Crystal record: Li8TeSe3O16 (P2)

Li8TeSe3O16 was built from Li2TeO4 (P4122) by replacing 75% of the Te by Se in an ordered pattern.

Method
VASP relaxed the cell in PBEsol, with PBE PAW potentials (Li_sv, O, Se, Te), a 520 eV cutoff, Gaussian smearing of 0.02 eV. That geometry also served for G0W0@r2SCAN (VASP).

Computing times, on virtual CPUs of a shared AMD EPYC server
Method | k-points | One run
PBEsol (VASP) | 3×3×2 | 2.4 min on 1 CPU
SCAN (VASP) | 3×3×2 | 4.5 min on 1 CPU
HSE06 (VASP) | 2×2×1 | 3.9 min on 2 CPUs
DD-PBE0 (VASP) | 2×2×1 | 2.3 min on 4 CPUs
G0W0@r2SCAN (VASP) | 2×2×2 | 4.3 min on 16 CPUs
evGW0@PBEsol (VASP) | 2×2×2 | 13 min on 16 CPUs
One run is the wall time to compute the 28-atom cell from scratch, at fixed geometry with those k-points, plus any analysis of its bands, orbitals and charges, which differs between methods. One run of DD-PBE0 (VASP) leaves out the run for its permittivity.

The G0W0@r2SCAN gap is rough, as its basis and k-mesh aren't fully converged. Spin-orbit coupling is left out of the properties listed below, though the crystal holds Te.

Structure
Monoclinic, P2 (No. 3), with a = 5.917 Å, b = 5.930 Å, c = 8.023 Å, β = 90.6°
Li 2e (0.261, 0.746, 0.127), 2e (0.256, 0.256, 0.381), 2e (0.726, 0.502, 0.252), 1c (1/2, 0.266, 0), 1d (1/2, 0.737, 1/2)
O 2e (0.222, 0.983, 0.517), 2e (0.017, 0.217, 0.758), 2e (0.770, 0.008, 0.026), 2e (0.239, 0.464, 0.011), 2e (0.549, 0.219, 0.264), 2e (0.546, 0.780, 0.246), 2e (0.221, 0.550, 0.488), 2e (0.017, 0.777, 0.728)
Se 1b (0, 0.734, 1/2), 2e (0.734, 0.998, 0.256)
Te 1a (0, 0.261, 0)

Stability
At 0 K, PBEsol finds no imaginary vibration at the zone centre. Its PBEsol energy of mixing from Li2TeO4 and Li2SeO4 in the P4122 structure is +5 meV/atom.

Properties
Property | Method and value
Band gap (eV) | PBEsol gives 2.15, G0W0@r2SCAN gives 4.76
Formation energy (eV/atom) | PBEsol gives −1.463
Volume per atom (Å³) | PBEsol gives 10.05
Mean static permittivity | PBEsol gives 10.0

In PBEsol the gap is nearly direct; the valence edge is mainly O p; the conduction edge is mainly O p and Se s. The self-consistent evGW0@PBEsol in the program VASP gives a band gap of 4.87 eV.